Computed properties of CuGeAsS (R3m)

This crystal was derived from CuGeAsSe (R3m) by replacing Se by S.

Method
The DFT code relaxed the cell in r2SCAN, with the DFT code's soft PAW datasets, plane waves to 500 eV, Gaussian smearing of 0.1 eV. A copy was also relaxed with PBEsol.

Computing times, on virtual CPUs of a shared AMD EPYC server
Method | k-points | One run
r2SCAN | 11×11×11 | 74 s on 1 CPU
PBEsol | 11×11×11 | 56 s on 1 CPU
HSE06 | 9×9×9 | 44 s on 6 CPUs
One run is the wall time to compute the 4-atom cell from scratch, at fixed geometry with those k-points, plus any analysis of its bands, orbitals and charges, which differs between methods.

The formation energy's elemental references include the S8 molecule. For the thermal conductivity, force constants were fitted to randomly displaced supercells, with k-meshes of their own, for the phonons' Boltzmann equation with three-phonon, four-phonon and isotope scattering. The crystal is perfect, ordered and at its 0 K volume, and conduction and scattering by electrons are left out. With r2SCAN or PBEsol, half of about 90 measured crystals came within a fifth and nine in ten within a factor of 2, not counting the softest and most anharmonic, for which no value is given. Where a gap was too narrow for Born charges, long-range dipole forces are left out, which in tests changed a value by up to about 10%. A learned potential lacks long-range dipole forces, and is typically 10 to 25% from DFT.

Properties
Formation energy (eV/atom): r2SCAN gives −0.277, PBEsol gives −0.218
Volume per atom (Å³): r2SCAN gives 20.05, PBEsol gives 19.72
Mean lattice thermal conductivity at 300 K (W/(m K)): r2SCAN gives 14.6, PBEsol gives 17.7
Bulk modulus (GPa): PBEsol gives 78

It has no band gap in r2SCAN. The machine-learned potential PET-MAD-S 1.6 disagrees on the mean lattice thermal conductivity at 300 K, giving 10.0 W/(m K).

Stability
At 0 K, r2SCAN finds no imaginary vibration at the zone centre.

Structure
data_CuGeAsS
_symmetry_space_group_name_H-M 'R3m'
_symmetry_Int_Tables_number 160
_cell_length_a 3.843
_cell_length_b 3.843
_cell_length_c 18.81
_cell_angle_alpha 90
_cell_angle_beta 90
_cell_angle_gamma 120
loop_
_atom_site_label
_atom_site_fract_x
_atom_site_fract_y
_atom_site_fract_z
Cu1 0 0 0.9965
Ge1 0 0 0.5142
As1 0 0 0.1237
S1 0 0 0.6323